Relaxed structures: SnWTe4

Biaxial strain was applied to SnWTe4 in the (0001) plane. Positive strain is tensile. Indices refer to the conventional cell of the ordered crystal (P-6m2). The atoms and the rest of the lattice relaxed, so that the only stress is the imposed one.

SnWTe4 (P-6m2), -3% biaxial strain in the (0001) plane, relaxed in rev-vdW-DF2 (Quantum ESPRESSO):
{"group": "P-6m2", "cell": {"a": 3.515, "c": 15.238}, "sites": [["Sn", "1b", 0, 0, 0.5], ["Te", "2g", 0, 0, 0.1206], ["Te", "2h", "1/3", "2/3", 0.3409], ["W", "1c", "1/3", "2/3", 0]]}

SnWTe4 (P-6m2), -1.5% biaxial strain in the (0001) plane, relaxed in rev-vdW-DF2 (Quantum ESPRESSO):
{"group": "P-6m2", "cell": {"a": 3.569, "c": 15.057}, "sites": [["Sn", "1b", 0, 0, 0.5], ["Te", "2g", 0, 0, 0.1206], ["Te", "2h", "1/3", "2/3", 0.345], ["W", "1c", "1/3", "2/3", 0]]}

SnWTe4 (P-6m2), +1.5% biaxial strain in the (0001) plane, relaxed in rev-vdW-DF2 (Quantum ESPRESSO):
{"group": "P-6m2", "cell": {"a": 3.678, "c": 14.866}, "sites": [["Sn", "1b", 0, 0, 0.5], ["Te", "2g", 0, 0, 0.1193], ["Te", "2h", "1/3", "2/3", 0.3491], ["W", "1c", "1/3", "2/3", 0]]}

SnWTe4 (P-6m2), +3% biaxial strain in the (0001) plane, relaxed in rev-vdW-DF2 (Quantum ESPRESSO):
{"group": "P-6m2", "cell": {"a": 3.732, "c": 14.759}, "sites": [["Sn", "1b", 0, 0, 0.5], ["Te", "2g", 0, 0, 0.1189], ["Te", "2h", "1/3", "2/3", 0.3512], ["W", "1c", "1/3", "2/3", 0]]}

SnWTe4 (P-6m2), +3% biaxial strain in the (0001) plane, other dimensions held, relaxed in rev-vdW-DF2 (Quantum ESPRESSO):
{"group": "P-6m2", "cell": {"a": 3.732, "c": 14.954}, "sites": [["Sn", "1b", 0, 0, 0.5], ["Te", "2g", 0, 0, 0.1174], ["Te", "2h", "1/3", "2/3", 0.3527], ["W", "1c", "1/3", "2/3", 0]]}
